Relaxed structures: CdZnSSe

Films of CdZnSSe with (11-20) faces were cut to different thicknesses. Each has the bulk's composition, and bare surfaces. Indices refer to the conventional cell of the ordered crystal (P3m1). The in-plane lattice was held at the bulk's, and all atoms relaxed.

The (11-20) surface of CdZnSSe (P3m1), 4.0 Å film, relaxed in PBEsol (GPAW):
8
Lattice="6.6364 0 0 0 6.9983 0 0 0 15.0238" pbc="T T F"
S 1.063 3.523 6.303
Se 4.154 5.818 6.352
Zn 3.132 3.813 7.145
Cd 6.556 5.508 7.185
Cd 6.556 2.009 7.839
Zn 3.132 0.314 7.879
S 1.063 0.023 8.72
Se 4.154 2.319 8.672

The (11-20) surface of CdZnSSe (P3m1), 6.1 Å film, relaxed in PBEsol (GPAW):
12
Lattice="6.6364 0 0 0 6.9983 0 0 0 17.0475" pbc="T T F"
S 1.009 3.364 6.348
Se 4.054 5.981 6.385
Cd 6.5 5.458 6.846
Zn 3.103 3.884 6.952
Cd 0.219 2.358 8.524
Se 4.162 2.352 8.524
S 1.003 6.953 8.524
Zn 3.365 6.951 8.524
Zn 3.103 3.884 10.095
Cd 6.5 5.458 10.202
S 1.009 3.364 10.7
Se 4.054 5.981 10.662

The (11-20) surface of CdZnSSe (P3m1), 8.1 Å film, relaxed in PBEsol (GPAW):
16
Lattice="6.6364 0 0 0 6.9983 0 0 0 19.0713" pbc="T T F"
S 0.997 3.416 6.296
Se 4.049 5.941 6.386
Zn 3.064 3.881 7.028
Cd 6.475 5.456 6.975
Cd 0.142 2.333 8.362
Zn 3.33 6.982 8.446
Se 4.126 2.344 8.56
S 0.991 6.972 8.578
S 0.991 3.473 10.494
Se 4.126 5.843 10.511
Zn 3.33 3.483 10.625
Cd 0.142 5.832 10.709
Zn 3.064 0.382 12.043
Cd 6.475 1.957 12.097
Se 4.049 2.442 12.686
S 0.997 6.915 12.776
